VCoCuAl (P4mm)

VCoCuAl was built from MnCoCuAl (P4mm; itself made from NiAl by substitution) by replacing Mn by V.

PBE: plane-wave DFT (GPAW), gave the structure
PET-OMat-S: machine-learned potential, relaxed for itself
r2SCAN: meta-GGA DFT (VASP), at the PBE geometry
PBEsol: plane-wave DFT (VASP), relaxed for itself

Computing times, on virtual CPUs of a shared server
Method | k-points | One run
PBE (GPAW) | 12×12×6 | 96 s on 8 CPUs
PBEsol (VASP) | 12×12×6 | not given
r2SCAN (VASP) | 12×12×6 | not given
PET-OMat-S | n/a | under 1 s on 1 CPU
One run is the wall time to compute the 4-atom cell from scratch, at fixed geometry with those k-points, plus any analysis of its bands, orbitals and charges, which differs between methods.

The density of states is a broadened average over interpolated bands, and can be 20% or more from the value at the Fermi level itself. The spins were started parallel, and another order may lie lower.

The crystal is tetragonal (P4mm). Its primitive cell in JSON:
{"lattice_angstrom": [[2.7595, 0.0, 0.0], [0.0, 2.7595, 0.0], [0.0, 0.0, 6.5397]], "species": ["Al", "V", "Co", "Cu"], "fractional": [[0.5, 0.5, 0.7622], [0.5, 0.5, 0.2329], [0.0, 0.0, 0.9962], [0.0, 0.0, 0.5088]]}

At 0 K, PET-OMat-S finds it unstable, with imaginary vibration in a supercell of 64 atoms (down to 65i cm⁻¹).

Property | Method and value
Formation energy (eV/atom) | PBE gives −0.211, PET-OMat-S gives −0.218
Spin moment per atom (μB) | PBE gives 0.17, r2SCAN gives 0.43, PBEsol gives 0.00
Volume per atom (Å³) | PBE gives 12.45, PET-OMat-S gives 12.38
Bulk modulus (GPa) | PET-OMat-S gives 154
Density of states within 0.4 eV of E_F (states/eV per atom) | PBE gives 0.84, r2SCAN gives 0.62, PBEsol gives 0.86

It has no band gap in PBE, and the states at the Fermi level are mainly V d and Co d.